Relaxed structures: V3Si

The amount of As in V3Si was varied, by putting it in place of one Si atom in cells of 32 and 16 atoms. In each cell the atoms and the lattice relaxed.

As substituting for Si in V3Si (Pm-3n), 12.5% As, spin-polarized, relaxed in PBE (Quantum ESPRESSO):
{"group": "Im-3", "cell": {"a": 9.412}, "sites": [["As", "2a", 0, 0, 0], ["Si", "6b", 0, 0, 0.5], ["Si", "8c", 0.25, 0.25, 0.25], ["V", "24g", 0, 0.1265, 0.2524], ["V", "24g", 0, 0.3744, 0.2503]]}
